Relaxed structures: MgZnSe2

In MgZnSe2, every Zn atom was replaced by Cd, Hg or Pb. Each began in the structure of MgZnSe2, and the atoms and the lattice relaxed within its symmetry.

MgZnSe2 (R3m), relaxed in LDA (GPAW):
{"group": "R3m", "cell": {"a": 4.029, "c": 19.897}, "sites": [["Mg", "3a", 0, 0, 0.9996], ["Se", "3a", 0, 0, 0.379], ["Se", "3a", 0, 0, 0.8715], ["Zn", "3a", 0, 0, 0.4999]]}

MgCdSe2 (R3m), relaxed in LDA (GPAW):
{"group": "R3m", "cell": {"a": 4.204, "c": 20.47}, "sites": [["Cd", "3a", 0, 0, 0.4993], ["Mg", "3a", 0, 0, 0.0012], ["Se", "3a", 0, 0, 0.3725], ["Se", "3a", 0, 0, 0.877]]}

MgHgSe2 (R3m), relaxed in LDA (GPAW):
{"group": "R3m", "cell": {"a": 4.244, "c": 20.457}, "sites": [["Hg", "3a", 0, 0, 0.4993], ["Mg", "3a", 0, 0, 0.0023], ["Se", "3a", 0, 0, 0.3708], ["Se", "3a", 0, 0, 0.8777]]}

MgPbSe2 (R3m), unstable to distortion according to a learned potential, relaxed in LDA (GPAW):
{"group": "R3m", "cell": {"a": 4.205, "c": 23.843}, "sites": [["Mg", "3a", 0, 0, 0.9996], ["Pb", "3a", 0, 0, 0.4963], ["Se", "3a", 0, 0, 0.3638], ["Se", "3a", 0, 0, 0.8903]]}

MgCdSe2 (R3m), held on the lattice of MgZnSe2, relaxed in LDA (GPAW):
{"group": "R3m", "cell": {"a": 4.029, "c": 19.897}, "sites": [["Cd", "3a", 0, 0, 0.5019], ["Mg", "3a", 0, 0, 0.9987], ["Se", "3a", 0, 0, 0.1215], ["Se", "3a", 0, 0, 0.6279]]}
